Relaxed structures: InAl3As3Sb

One point defect at a time was put into InAl3As3Sb: Sb-on-As antisite (next to 4 Al); As-on-In antisite; As-on-Sb antisite. The perfect cell has 32 atoms. Its lattice was held, and the atoms relaxed.

InAl3As3Sb (P3m1), relaxed in HSE06 (our DFT code):
{"group": "P3m1", "cell": {"a": 4.168, "c": 13.731}, "sites": [["Al", "1a", 0, 0, 0.2387], ["Al", "1c", "2/3", "1/3", 0.0032], ["Al", "1c", "2/3", "1/3", 0.5055], ["As", "1a", 0, 0, 0.9483], ["As", "1c", "2/3", "1/3", 0.1836], ["As", "1c", "2/3", "1/3", 0.6844], ["In", "1a", 0, 0, 0.7554], ["Sb", "1a", 0, 0, 0.4329]]}

A neutral Sb-on-As antisite (next to 4 Al) in InAl3As3Sb (P3m1), 32-atom cell, relaxed in HSE06 (our DFT code):
{"group": "P3m1", "cell": {"a": 8.336, "c": 13.731}, "sites": [["Al", "1a", 0, 0, 0.239], ["Al", "1b", "1/3", "2/3", 0.5042], ["Al", "1b", "1/3", "2/3", 0.9932], ["Al", "3d", 0.3317, 0.1658, 0.5071], ["Al", "3d", 0.3346, 0.1673, 0.0027], ["Al", "3d", 0.5073, 0.0146, 0.2422], ["As", "1a", 0, 0, 0.9502], ["As", "1b", "1/3", "2/3", 0.6833], ["As", "3d", 0.331, 0.1655, 0.6849], ["As", "3d", 0.3335, 0.1667, 0.1833], ["As", "3d", 0.5011, 0.0021, 0.9454], ["In", "1a", 0, 0, 0.7579], ["In", "3d", 0.5005, 0.001, 0.7535], ["Sb", "1a", 0, 0, 0.4326], ["Sb", "1b", "1/3", "2/3", 0.1841], ["Sb", "3d", 0.5014, 0.0027, 0.4353]]}

A neutral Sb-on-As antisite (next to 4 Al) in InAl3As3Sb (P3m1), 32-atom cell, relaxed in PBEsol (GPAW):
{"group": "P3m1", "cell": {"a": 8.32, "c": 13.701}, "sites": [["Al", "1a", 0, 0, 0.5042], ["Al", "1a", 0, 0, 0.9929], ["Al", "1c", "2/3", "1/3", 0.2387], ["Al", "3d", 0.0014, 0.5007, 0.0023], ["Al", "3d", 0.174, 0.3479, 0.2422], ["Al", "3d", 0.5009, 0.0019, 0.5072], ["As", "1a", 0, 0, 0.6838], ["As", "1c", "2/3", "1/3", 0.9504], ["As", "3d", 0.1678, 0.3355, 0.9452], ["As", "3d", 0.5, 0, 0.1832], ["As", "3d", 0.5013, 0.0026, 0.6855], ["In", "1c", "2/3", "1/3", 0.7586], ["In", "3d", 0.1672, 0.3344, 0.7536], ["Sb", "1a", 0, 0, 0.184], ["Sb", "1c", "2/3", "1/3", 0.4322], ["Sb", "3d", 0.1681, 0.3362, 0.4352]]}

A neutral Sb-on-As antisite (next to 4 Al) in InAl3As3Sb (P3m1), 32-atom cell, relaxed in r2SCAN (our DFT code):
{"group": "P3m1", "cell": {"a": 8.333, "c": 13.745}, "sites": [["Al", "1a", 0, 0, 0.2389], ["Al", "1b", "1/3", "2/3", 0.5045], ["Al", "1b", "1/3", "2/3", 0.9931], ["Al", "3d", 0.3317, 0.1658, 0.5073], ["Al", "3d", 0.3346, 0.1673, 0.0027], ["Al", "3d", 0.5074, 0.0149, 0.2422], ["As", "1a", 0, 0, 0.9504], ["As", "1b", "1/3", "2/3", 0.6832], ["As", "3d", 0.3309, 0.1655, 0.6847], ["As", "3d", 0.3335, 0.1668, 0.1831], ["As", "3d", 0.5011, 0.0022, 0.9455], ["In", "1a", 0, 0, 0.7582], ["In", "3d", 0.5005, 0.0011, 0.7536], ["Sb", "1a", 0, 0, 0.4324], ["Sb", "1b", "1/3", "2/3", 0.1839], ["Sb", "3d", 0.5014, 0.0027, 0.4353]]}

A neutral As-on-In antisite in InAl3As3Sb (P3m1), 32-atom cell, relaxed in HSE06 (our DFT code):
{"group": "P3m1", "cell": {"a": 8.336, "c": 13.731}, "sites": [["Al", "1a", 0, 0, 0.2353], ["Al", "1b", "1/3", "2/3", 0.0027], ["Al", "1b", "1/3", "2/3", 0.5057], ["Al", "3d", 0.0004, 0.5002, 0.2391], ["Al", "3d", 0.3319, 0.166, 0.0046], ["Al", "3d", 0.3325, 0.1662, 0.5035], ["As", "1a", 0, 0, 0.7529], ["As", "1a", 0, 0, 0.9555], ["As", "1b", "1/3", "2/3", 0.1832], ["As", "1b", "1/3", "2/3", 0.6844], ["As", "3d", 0.3285, 0.1643, 0.6828], ["As", "3d", 0.3353, 0.1676, 0.1847], ["As", "3d", 0.5004, 0.0008, 0.9488], ["In", "3d", 0.001, 0.5005, 0.7563], ["Sb", "1a", 0, 0, 0.4302], ["Sb", "3d", 0.0008, 0.5004, 0.4331]]}

A neutral As-on-In antisite in InAl3As3Sb (P3m1), 32-atom cell, relaxed in PBEsol (GPAW):
{"group": "P3m1", "cell": {"a": 8.32, "c": 13.701}, "sites": [["Al", "1a", 0, 0, 0.2359], ["Al", "1b", "1/3", "2/3", 0.0024], ["Al", "1b", "1/3", "2/3", 0.5056], ["Al", "3d", 0.0005, 0.5002, 0.2388], ["Al", "3d", 0.3326, 0.1663, 0.0036], ["Al", "3d", 0.3328, 0.1664, 0.5043], ["As", "1a", 0, 0, 0.7542], ["As", "1a", 0, 0, 0.9529], ["As", "1b", "1/3", "2/3", 0.1831], ["As", "1b", "1/3", "2/3", 0.6847], ["As", "3d", 0.3297, 0.1649, 0.6841], ["As", "3d", 0.3347, 0.1674, 0.1843], ["As", "3d", 0.5003, 0.0006, 0.9485], ["In", "3d", 0.0009, 0.5005, 0.7564], ["Sb", "1a", 0, 0, 0.4306], ["Sb", "3d", 0.0005, 0.5002, 0.4329]]}

A neutral As-on-In antisite in InAl3As3Sb (P3m1), 32-atom cell, relaxed in r2SCAN (our DFT code):
{"group": "P3m1", "cell": {"a": 8.333, "c": 13.745}, "sites": [["Al", "1a", 0, 0, 0.236], ["Al", "1b", "1/3", "2/3", 0.0029], ["Al", "1b", "1/3", "2/3", 0.5057], ["Al", "3d", 0.0003, 0.5001, 0.2389], ["Al", "3d", 0.3319, 0.166, 0.0044], ["Al", "3d", 0.3329, 0.1664, 0.504], ["As", "1a", 0, 0, 0.7528], ["As", "1a", 0, 0, 0.955], ["As", "1b", "1/3", "2/3", 0.183], ["As", "1b", "1/3", "2/3", 0.684], ["As", "3d", 0.3296, 0.1648, 0.6828], ["As", "3d", 0.3349, 0.1675, 0.1843], ["As", "3d", 0.5003, 0.0007, 0.9489], ["In", "3d", 0.0012, 0.5006, 0.7566], ["Sb", "1a", 0, 0, 0.4307], ["Sb", "3d", 0.0007, 0.5004, 0.4328]]}

A neutral As-on-Sb antisite in InAl3As3Sb (P3m1), 32-atom cell, relaxed in HSE06 (our DFT code):
{"group": "P3m1", "cell": {"a": 8.336, "c": 13.731}, "sites": [["Al", "1b", "1/3", "2/3", 0.2493], ["Al", "1c", "2/3", "1/3", 0.0018], ["Al", "1c", "2/3", "1/3", 0.5059], ["Al", "3d", 0.1671, 0.3342, 0.005], ["Al", "3d", 0.1739, 0.3477, 0.5011], ["Al", "3d", 0.3343, 0.1671, 0.2393], ["As", "1b", "1/3", "2/3", 0.4341], ["As", "1b", "1/3", "2/3", 0.9492], ["As", "1c", "2/3", "1/3", 0.1824], ["As", "1c", "2/3", "1/3", 0.685], ["As", "3d", 0.1679, 0.3358, 0.1865], ["As", "3d", 0.1681, 0.3362, 0.6813], ["As", "3d", 0.3319, 0.1659, 0.9478], ["In", "1b", "1/3", "2/3", 0.7566], ["In", "3d", 0.3313, 0.1656, 0.7535], ["Sb", "3d", 0.3332, 0.1666, 0.4334]]}

A neutral As-on-Sb antisite in InAl3As3Sb (P3m1), 32-atom cell, relaxed in PBEsol (GPAW):
{"group": "P3m1", "cell": {"a": 8.32, "c": 13.701}, "sites": [["Al", "1b", "1/3", "2/3", 0.2492], ["Al", "1c", "2/3", "1/3", 0.0012], ["Al", "1c", "2/3", "1/3", 0.5062], ["Al", "3d", 0.1671, 0.3342, 0.0046], ["Al", "3d", 0.1738, 0.3477, 0.5012], ["Al", "3d", 0.3343, 0.1672, 0.2392], ["As", "1b", "1/3", "2/3", 0.4339], ["As", "1b", "1/3", "2/3", 0.949], ["As", "1c", "2/3", "1/3", 0.1822], ["As", "1c", "2/3", "1/3", 0.6857], ["As", "3d", 0.1679, 0.3359, 0.1865], ["As", "3d", 0.1681, 0.3363, 0.6817], ["As", "3d", 0.3317, 0.1659, 0.9476], ["In", "1b", "1/3", "2/3", 0.7569], ["In", "3d", 0.3311, 0.1655, 0.7538], ["Sb", "3d", 0.3331, 0.1666, 0.4333]]}

A neutral As-on-Sb antisite in InAl3As3Sb (P3m1), 32-atom cell, relaxed in r2SCAN (our DFT code):
{"group": "P3m1", "cell": {"a": 8.333, "c": 13.745}, "sites": [["Al", "1a", 0, 0, 0.2493], ["Al", "1b", "1/3", "2/3", 0.0018], ["Al", "1b", "1/3", "2/3", 0.5062], ["Al", "3d", 0.001, 0.5005, 0.2392], ["Al", "3d", 0.3186, 0.1593, 0.5012], ["Al", "3d", 0.3324, 0.1662, 0.005], ["As", "1a", 0, 0, 0.434], ["As", "1a", 0, 0, 0.9494], ["As", "1b", "1/3", "2/3", 0.1822], ["As", "1b", "1/3", "2/3", 0.6849], ["As", "3d", 0.3303, 0.1652, 0.681], ["As", "3d", 0.3309, 0.1654, 0.1863], ["As", "3d", 0.5007, 0.0015, 0.9479], ["In", "1a", 0, 0, 0.7569], ["In", "3d", 0.5011, 0.0022, 0.7537], ["Sb", "3d", 0.5001, 0.0002, 0.4333]]}
